Crystal record: RbFeF4 (Pmmn)

The starting structure is Materials Project mp-619475.

VASP relaxed the atoms and the lattice in PBE+U, with PBE PAW potentials (F, Fe_pv, Rb_sv), a 520 eV cutoff, Gaussian smearing of 0.05 eV, U = 5.3 eV on Fe d and 3×3×4 k-points along the computed cell's own vectors. r2SCAN was run once at that geometry, with no U, from the same starting spins. The spins are collinear and spin–orbit coupling is left out, so no moment has an orbital part. An atom's moment is the part within a sphere round it, so the atoms' moments needn't add up to the cell's. In a test, such moments on V to Ni lay typically 0.2 to 0.4 μB from measured ordered moments. In a test, a search of spin orders like the one below ended with antiparallel spins for three in four known antiferromagnets, and with parallel ones for seven in eight ferromagnets.

Computing times, on virtual CPUs of a shared Intel Xeon server
Method | k-points | Work | Runs | Total CPU time
PBE+U (VASP) | 3×3×4 | 1 cell of 24 atoms, relaxed | 6 | 3.3 h
r2SCAN (VASP) | 3×3×4 | 1 cell of 24 atoms, fixed geometry | 1 | 82 min
A total includes any relaxation, mostly from another method's geometry, and further runs for band edges, spin states, other properties or references, whose cells and meshes can differ.

The relaxed crystal lies within 0.1 Å of the higher symmetry P4/nmm. In a test of crystals so near a higher symmetry, about one in twenty had stopped over 1 meV per atom short of its minimum. The PBE+U formation energy is against the pure elements, each relaxed by the same method but with no U on Fe. It includes the fitted corrections of Wang et al. (2021) that the Materials Project uses: −0.462 eV for each F and −2.256 eV for each Fe. In a test on known compounds, such values lay typically 0.05 eV per atom from measured enthalpies, and over 0.18 in one case of ten. It doesn't show whether the crystal is stable against other compounds.

Net spin moment of the 24-atom cell: PBE+U gives 0.00 μB, r2SCAN gives 0.00 μB
Formation energy: PBE+U gives −2.852 eV/atom
Volume: PBE+U gives 16.23 Å³ per atom

In PBE+U the state given has antiparallel spins that cancel, and a gap at the computed k-points. Its spins started with sizes of 5 μB on Fe. The crystal was first relaxed from a start with parallel spins, and two other patterns of signs were then tried at that geometry. The lower lay 66 meV per atom of Fe below the first state, so it was relaxed in its turn and is the one given. The first had parallel spins, with a net moment of 20.00 μB for this cell. An order that wasn't tried may lie lower. The relaxation kept the symmetry of the atoms and their starting spins. Any distortions of under 0.02 Å were then averaged out. The crystal started in the space group P21212 and ended in Pmmn. That change may belong to this one state at 0 K, and need not be seen in a sample.

The crystal is orthorhombic (Pmmn). Its 24-atom cell in extended XYZ format, in Å:
24
Lattice="7.8099 0 0 0 7.813 0 0 0 6.3824" pbc="T T T"
F 3.905 2.037 0.414
F 5.846 0 0.413
F 0 1.87 5.969
F 5.539 6.164 4.542
F 1.964 0 0.413
F 6.176 5.556 1.841
F 2.271 1.649 4.542
F 5.869 3.906 5.97
F 2.271 6.164 4.542
F 0 5.943 5.969
F 1.634 2.257 1.841
F 3.905 5.776 0.414
F 1.634 5.556 1.841
F 1.941 3.906 5.97
F 5.539 1.649 4.542
F 6.176 2.257 1.841
Fe 5.857 5.86 0
Fe 1.952 1.953 0
Fe 5.857 1.953 0
Fe 1.952 5.86 0
Rb 3.905 0 2.903
Rb 0 0 3.204
Rb 3.905 3.906 3.179
Rb 0 3.906 3.48

Spin moments in μB, in the same order of atoms:
PBE+U: 0.00 0.00 0.00 0.11 0.00 0.11 0.11 0.00 −0.11 0.00 0.11 0.00 −0.11 0.00 −0.11 −0.11 4.40 4.40 −4.40 −4.40 0.00 0.00 0.00 0.00
r2SCAN: 0.00 0.00 0.00 0.13 0.00 0.13 0.13 0.00 −0.13 0.00 0.13 0.00 −0.13 0.00 −0.13 −0.13 4.25 4.25 −4.25 −4.25 0.00 0.00 0.00 0.00